Trigonal HfVO4 from first principles

This crystal was built from HfTiO4 (R-3m; itself made from HfO2 by substitution) by replacing Ti by V.

Structure relaxed by PBEsol in the program VASP. Relaxed separately: the machine-learned potential MACE-MPA-0.

Computing times, on virtual CPUs of a shared server
Method | k-points | One run
PBEsol (VASP) | 11×11×11 | 3.1 min on 2 CPUs
MACE-MPA-0 | n/a | under 1 s on 1 CPU
One run is the wall time to compute the 6-atom cell from scratch, at fixed geometry with those k-points, plus any analysis of its bands, orbitals and charges, which differs between methods.

A machine-learned potential finds that this structure, once disturbed, distorts and gains at least 69 meV per atom. PBEsol often misses the gap of magnetic compounds like this one. The density of states is a broadened average over interpolated bands, and can be 20% or more from the value at the Fermi level itself. Bulk HfVO4 was computed with parallel spins. At its relaxed geometry under PBEsol, one antiparallel start ends about 60 meV per magnetic atom higher, and no other order was tried.

The crystal is trigonal (R-3m). Its primitive cell in fractional coordinates:
a, b, c = 3.465, 3.465, 5.898 Å; α, β, γ = 107.08°, 107.08°, 60°
O 0.1315 0.1315 0.3945
O 0.3788 0.3788 0.1363
O 0.6212 0.6212 0.8637
O 0.8685 0.8685 0.6055
V 0.5 0.5 0.5
Hf 0 0 0

At 0 K, MACE-MPA-0 finds it unstable, with imaginary vibration in a supercell of 48 atoms (down to 188i cm⁻¹).

Property | PBEsol | MACE-MPA-0
Formation energy (eV/atom) | −2.840 | n/a
Spin moment per atom (μB) | 0.17 | n/a
Volume per atom (Å³) | 9.61 | 10.09
Bulk modulus (GPa) | n/a | 260
Density of states at E_F (states/eV per atom) | 0.49 | n/a

It has no band gap in PBEsol, and the states at the Fermi level are mainly V d.